Relaxed structures: InAlN2

Films of InAlN2 with (10-10) faces were cut to different thicknesses. Each has the bulk's composition, and bare surfaces. Indices refer to the conventional cell of the ordered crystal (R-3m). The in-plane lattice was held at the bulk's, and all atoms relaxed.

The (10-10) surface of InAlN2 (R-3m), 3.6 Å film, relaxed in PBE (GPAW):
16
Lattice="15.403 0 0 0 3.102 0 0 0 15.6872" pbc="T T F"
N 1.317 1.551 6.039
In 12.126 1.551 5.957
N 13.86 0 6.372
In 2.398 0 6.738
Al 15.033 1.551 6.783
Al 5.606 1.551 6.877
N 6.305 0 7.73
N 14.642 0 7.825
N 11.03 1.551 7.862
N 3.964 1.551 7.957
Al 4.663 0 8.81
Al 10.638 0 8.904
In 7.871 1.551 8.949
N 11.812 1.551 9.316
N 8.952 0 9.649
In 13.545 0 9.73

The (10-10) surface of InAlN2 (R-3m), 4.5 Å film, relaxed in PBE (GPAW):
20
Lattice="15.403 0 0 0 3.102 0 0 0 16.5829" pbc="T T F"
N 5.502 0 4.61
Al 4.664 1.551 4.552
N 3.608 1.551 6.119
In 13.754 1.551 6.232
N 0.541 1.551 6.361
In 2.086 0 6.537
Al 5.221 0 6.591
N 5.943 1.551 7.405
N 14.004 0 7.899
Al 0 1.551 8.291
In 7.701 1.551 8.291
N 1.399 0 8.684
N 9.46 1.551 9.178
Al 10.182 0 9.992
In 13.317 0 10.046
N 14.862 1.551 10.222
In 1.649 1.551 10.351
N 11.795 1.551 10.464
N 9.901 0 11.973
Al 10.739 1.551 12.031

The (10-10) surface of InAlN2 (R-3m), 5.4 Å film, relaxed in PBE (GPAW):
24
Lattice="15.403 0 0 0 3.102 0 0 0 17.4786" pbc="T T F"
N 5.441 0 5.475
Al 4.536 1.551 5.629
In 7.454 1.551 6.096
N 9.462 1.551 6.477
N 3.431 1.551 7.149
In 1.71 0 7.268
Al 10.086 0 7.475
N 0.324 1.551 7.693
Al 4.911 0 7.835
N 6.218 1.551 7.887
N 11.303 1.551 8.14
In 13.407 1.551 8.123
N 9.234 0 9.338
In 7.131 0 9.356
N 14.32 0 9.592
Al 0.223 1.551 9.644
N 4.81 0 9.785
Al 10.452 1.551 10.003
In 3.424 1.551 10.211
N 1.703 0 10.33
N 11.075 0 11.001
In 13.083 0 11.383
Al 0.598 0 11.85
N 15.096 1.551 12.004
